Relaxed structures: RbBaBr3

In RbBaBr3, one Rb atom in 6 was replaced by Ca, Sr or Cs. All runs used one cell of 30 atoms, in which the atoms and the lattice relaxed.

RbBaBr3 (Pmmn), relaxed in PBEsol:
{"group": "Pmmn", "origin": 2, "cell": {"a": 4.891, "b": 7.787, "c": 10.198}, "sites": [["Ba", "2b", 0.25, 0.75, 0.6081], ["Br", "2b", 0.25, 0.75, 0.9132], ["Br", "4e", 0.25, 0.5131, 0.3455], ["Rb", "2a", 0.25, 0.25, 0.8707]]}

RbBaBr3 (Pmmn), relaxed in r2SCAN:
{"group": "Pmmn", "origin": 2, "cell": {"a": 4.95, "b": 7.928, "c": 10.321}, "sites": [["Ba", "2b", 0.25, 0.75, 0.6099], ["Br", "2b", 0.25, 0.75, 0.9151], ["Br", "4e", 0.25, 0.5136, 0.3454], ["Rb", "2a", 0.25, 0.25, 0.8684]]}

Ca substituting for Rb in RbBaBr3 (Pmmn), 1 in 6, spin-polarized, relaxed in HSE06:
30
Lattice="-4.9637 -7.9674 0 0 0 -10.1041 9.9999 -8.0131 0" pbc="T T T"
Br 4.923 -13.041 -9.335
Br 0.113 -2.939 -9.335
Br 5 -4.007 -9.235
Ca 0 0 -9.193
Rb 0.021 -8.323 -8.746
Rb 5.016 -7.658 -8.746
Br 7.176 -10.036 -6.709
Br -2.14 -5.945 -6.709
Br 2.604 -9.994 -6.617
Br -2.216 -9.834 -6.604
Br 7.253 -6.146 -6.604
Br 2.432 -5.987 -6.617
Ba 5.002 -12.339 -6.201
Ba 0.034 -3.641 -6.201
Ba 5 -4.007 -6.016
Ba 7.59 -8.111 -4.077
Ba -2.554 -7.87 -4.077
Ba 2.518 -7.99 -3.983
Br 5.009 -10.12 -3.462
Br 0.027 -5.861 -3.462
Br 4.968 -13.876 -3.353
Br -0.019 -10.006 -3.378
Br 5.055 -5.975 -3.378
Br 0.068 -2.104 -3.353
Rb 2.542 -11.828 -1.343
Rb 2.494 -4.153 -1.343
Rb -2.482 -3.984 -1.205
Br 2.518 -7.99 -0.813
Br 7.647 -8.199 -0.733
Br -2.61 -7.781 -0.733

Ca substituting for Rb in RbBaBr3 (Pmmn), 1 in 6, spin-polarized, relaxed in PBEsol:
30
Lattice="-4.873 -7.8021 0 0 0 -9.8813 9.7805 -7.8241 0" pbc="T T T"
Br 4.804 -12.733 -9.116
Br 0.104 -2.894 -9.116
Br 4.89 -3.912 -9.042
Ca 0 0 -8.905
Rb 0.016 -8.123 -8.538
Rb 4.891 -7.504 -8.538
Br 7.049 -9.764 -6.619
Br -2.141 -5.862 -6.619
Br 2.539 -9.763 -6.517
Br -2.229 -9.616 -6.508
Br 7.136 -6.01 -6.508
Br 2.369 -5.863 -6.517
Ba 4.895 -12.024 -6.029
Ba 0.013 -3.602 -6.029
Ba 4.89 -3.912 -5.886
Ba 7.447 -7.911 -3.981
Ba -2.54 -7.716 -3.981
Ba 2.454 -7.813 -3.925
Br 4.912 -9.892 -3.391
Br -0.005 -5.735 -3.391
Br -0.043 -9.79 -3.288
Br 4.951 -5.837 -3.288
Br 4.844 -13.54 -3.211
Br 0.064 -2.087 -3.211
Rb 2.473 -11.581 -1.338
Rb 2.435 -4.045 -1.338
Rb -2.436 -3.901 -1.183
Br 2.454 -7.813 -0.81
Br 7.487 -7.995 -0.7
Br -2.58 -7.632 -0.7

Ca substituting for Rb in RbBaBr3 (Pmmn), 1 in 6, spin-polarized, relaxed in r2SCAN:
30
Lattice="-4.9476 -7.9369 0 0 0 -10.0158 9.9387 -7.9645 0" pbc="T T T"
Br 4.886 -12.966 -9.258
Br 0.105 -2.936 -9.258
Br 4.969 -3.982 -9.175
Ca 0 0 -9.056
Rb 0.027 -8.251 -8.641
Rb 4.964 -7.651 -8.641
Br 7.132 -9.954 -6.7
Br -2.141 -5.947 -6.7
Br 2.588 -9.934 -6.602
Br -2.236 -9.786 -6.581
Br 7.227 -6.115 -6.581
Br 2.403 -5.968 -6.602
Ba 4.97 -12.26 -6.133
Ba 0.021 -3.642 -6.133
Ba 4.969 -3.982 -5.976
Ba 7.557 -8.056 -4.032
Ba 2.496 -7.951 -3.959
Ba -2.566 -7.845 -4.032
Br 4.988 -10.071 -3.419
Br 0.003 -5.831 -3.419
Br 4.926 -13.787 -3.27
Br -0.035 -9.967 -3.328
Br 5.026 -5.934 -3.328
Br 0.065 -2.115 -3.27
Rb 2.513 -11.793 -1.361
Rb 2.478 -4.108 -1.361
Rb -2.474 -3.968 -1.214
Br 2.496 -7.951 -0.804
Br 7.598 -8.127 -0.702
Br -2.607 -7.774 -0.702

Sr substituting for Rb in RbBaBr3 (Pmmn), 1 in 6, spin-polarized, relaxed in HSE06:
30
Lattice="-4.9496 -7.9926 0 0 0 -10.1007 9.9604 -8.0339 0" pbc="T T T"
Br 4.903 -12.93 -9.285
Br 4.98 -4.017 -9.259
Br 0.108 -3.096 -9.285
Sr 0 0 -8.905
Rb 0.024 -8.351 -8.774
Rb 4.987 -7.676 -8.774
Br 7.223 -10.027 -6.733
Br -2.212 -6 -6.733
Br 2.577 -10.005 -6.637
Br -2.264 -9.87 -6.645
Br 7.275 -6.157 -6.645
Br 2.434 -6.022 -6.637
Ba 4.986 -12.279 -6.15
Ba 4.98 -4.017 -6.055
Ba 0.025 -3.748 -6.15
Ba 7.622 -8.109 -4.073
Ba -2.611 -7.917 -4.073
Ba 2.505 -8.013 -4.002
Br 5.009 -10.113 -3.497
Br 0.002 -5.914 -3.497
Br -0.035 -10.042 -3.423
Br 5.046 -5.985 -3.423
Br 4.947 -13.856 -3.311
Br 0.064 -2.171 -3.311
Rb 2.538 -11.861 -1.364
Rb 2.473 -4.166 -1.364
Rb -2.475 -3.996 -1.199
Br 2.505 -8.013 -0.842
Br 7.608 -8.227 -0.732
Br -2.598 -7.799 -0.732

Sr substituting for Rb in RbBaBr3 (Pmmn), 1 in 6, spin-polarized, relaxed in PBEsol:
30
Lattice="-4.8507 -7.8214 0 0 0 -9.8881 9.7288 -7.8417 0" pbc="T T T"
Br 4.784 -12.61 -9.088
Br 4.864 -3.921 -9.073
Br 0.094 -3.054 -9.088
Rb 0.003 -8.142 -8.578
Rb 4.875 -7.521 -8.578
Sr 0 0 -8.581
Br 7.095 -9.736 -6.642
Br -2.217 -5.928 -6.642
Br 2.51 -9.766 -6.55
Br -2.284 -9.637 -6.548
Br 7.162 -6.026 -6.548
Br 2.368 -5.897 -6.55
Ba 4.879 -11.957 -6.005
Ba -0.001 -3.706 -6.005
Ba 4.864 -3.921 -5.935
Ba 7.456 -7.9 -3.961
Ba -2.578 -7.763 -3.961
Ba 2.439 -7.832 -3.951
Br 4.906 -9.873 -3.415
Br -0.028 -5.79 -3.415
Br -0.054 -9.824 -3.338
Br 4.932 -5.839 -3.338
Br 4.828 -13.513 -3.199
Br 0.051 -2.15 -3.199
Rb 2.47 -11.587 -1.353
Rb 2.409 -4.076 -1.353
Rb -2.425 -3.911 -1.201
Br 2.439 -7.832 -0.838
Br 7.465 -8.012 -0.694
Br -2.587 -7.651 -0.694

Sr substituting for Rb in RbBaBr3 (Pmmn), 1 in 6, spin-polarized, relaxed in r2SCAN:
30
Lattice="-4.9208 -7.9618 0 0 0 -10.0243 9.8785 -7.988 0" pbc="T T T"
Br 4.855 -12.848 -9.223
Br 4.939 -3.994 -9.207
Br 0.103 -3.101 -9.223
Rb 0.02 -8.274 -8.677
Rb 4.938 -7.676 -8.677
Sr 0 0 -8.74
Br 7.173 -9.941 -6.73
Br -2.215 -6.009 -6.73
Br 2.557 -9.942 -6.632
Br -2.285 -9.816 -6.63
Br 7.242 -6.134 -6.63
Br 2.4 -6.008 -6.632
Ba 4.946 -12.198 -6.098
Ba 0.011 -3.752 -6.098
Ba 4.939 -3.994 -6.025
Ba 7.574 -8.055 -4.024
Ba 2.479 -7.975 -3.983
Ba -2.616 -7.895 -4.024
Br 4.981 -10.059 -3.455
Br -0.023 -5.89 -3.455
Br -0.053 -10.007 -3.383
Br 5.011 -5.943 -3.383
Br 4.899 -13.761 -3.244
Br 0.059 -2.188 -3.244
Rb 2.503 -11.808 -1.382
Rb 2.454 -4.142 -1.382
Rb -2.46 -3.981 -1.217
Br 2.479 -7.975 -0.834
Br 7.56 -8.16 -0.701
Br -2.602 -7.79 -0.701

Cs substituting for Rb in RbBaBr3 (Pmmn), 1 in 6, relaxed in HSE06:
30
Lattice="-4.9999 -7.9555 0 0 0 -10.4797 10 -7.9556 0" pbc="T T T"
Br 5 -3.978 -9.556
Br 4.991 -11.889 -9.549
Br 0.009 -4.022 -9.549
Rb 4.967 -7.979 -9.155
Rb 0.033 -7.932 -9.155
Cs 0 0 -9.116
Br -2.486 -9.855 -6.808
Br 7.489 -9.868 -6.799
Br 2.498 -9.85 -6.826
Br 2.502 -6.062 -6.826
Br 7.487 -6.056 -6.808
Br -2.489 -6.043 -6.799
Ba 4.99 -11.936 -6.375
Ba 0.01 -3.975 -6.375
Ba 5 -3.978 -6.388
Ba -2.487 -7.95 -4.102
Ba 2.5 -7.956 -4.106
Ba 7.487 -7.961 -4.102
Br 4.993 -13.841 -3.661
Br 0.01 -10.04 -3.673
Br 4.982 -10.047 -3.672
Br 0.018 -5.865 -3.672
Br 4.99 -5.872 -3.673
Br 0.007 -2.07 -3.661
Rb 2.491 -11.893 -1.318
Rb -2.5 -3.978 -1.304
Rb 2.509 -4.018 -1.318
Br 7.408 -7.996 -0.958
Br -2.408 -7.916 -0.958
Br 2.5 -7.956 -0.937

Cs substituting for Rb in RbBaBr3 (Pmmn), 1 in 6, relaxed in PBEsol:
30
Lattice="-4.9037 -7.7844 0 0 0 -10.2543 9.8101 -7.7861 0" pbc="T T T"
Br 4.9 -11.646 -9.354
Br 0.007 -3.925 -9.354
Br 4.905 -3.893 -9.355
Rb 0.032 -7.773 -8.922
Rb 4.874 -7.798 -8.922
Cs 0 0 -8.9
Br -2.436 -9.633 -6.696
Br 2.453 -9.63 -6.707
Br 7.344 -9.648 -6.689
Br -2.438 -5.922 -6.689
Br 2.453 -5.94 -6.707
Br 7.342 -5.938 -6.696
Ba 4.897 -11.683 -6.229
Ba 0.01 -3.887 -6.229
Ba 4.905 -3.893 -6.236
Ba -2.439 -7.78 -4.028
Ba 2.453 -7.785 -4.023
Ba 7.345 -7.79 -4.028
Br 0.009 -9.834 -3.559
Br 4.892 -9.842 -3.558
Br 0.014 -5.729 -3.558
Br 4.897 -5.737 -3.559
Br 4.902 -13.536 -3.55
Br 0.004 -2.034 -3.55
Rb 2.445 -11.661 -1.32
Rb -2.452 -3.892 -1.314
Rb 2.462 -3.91 -1.32
Br -2.36 -7.771 -0.93
Br 2.453 -7.785 -0.905
Br 7.266 -7.8 -0.93

Cs substituting for Rb in RbBaBr3 (Pmmn), 1 in 6, relaxed in r2SCAN:
30
Lattice="-4.9687 -7.9282 0 0 0 -10.3827 9.9389 -7.9291 0" pbc="T T T"
Br 4.962 -11.857 -9.488
Br 0.008 -4.001 -9.488
Br 4.969 -3.965 -9.491
Rb 0.037 -7.908 -9.007
Rb 4.933 -7.95 -9.007
Cs 0 0 -9.01
Br -2.463 -9.807 -6.778
Br 2.485 -9.805 -6.792
Br 7.436 -9.826 -6.769
Br 2.486 -6.052 -6.792
Br 7.434 -6.051 -6.778
Br -2.465 -6.031 -6.769
Ba 4.958 -11.903 -6.323
Ba 0.012 -3.954 -6.323
Ba 4.969 -3.965 -6.332
Ba -2.468 -7.922 -4.061
Ba 2.485 -7.929 -4.057
Ba 7.438 -7.936 -4.061
Br 4.963 -13.786 -3.59
Br 0.011 -10.018 -3.603
Br 4.951 -10.029 -3.604
Br 0.019 -5.828 -3.604
Br 4.96 -5.839 -3.603
Br 0.007 -2.071 -3.59
Rb 2.474 -11.86 -1.359
Rb -2.484 -3.964 -1.351
Rb 2.496 -3.997 -1.359
Br 7.341 -7.963 -0.928
Br -2.371 -7.894 -0.928
Br 2.485 -7.929 -0.898
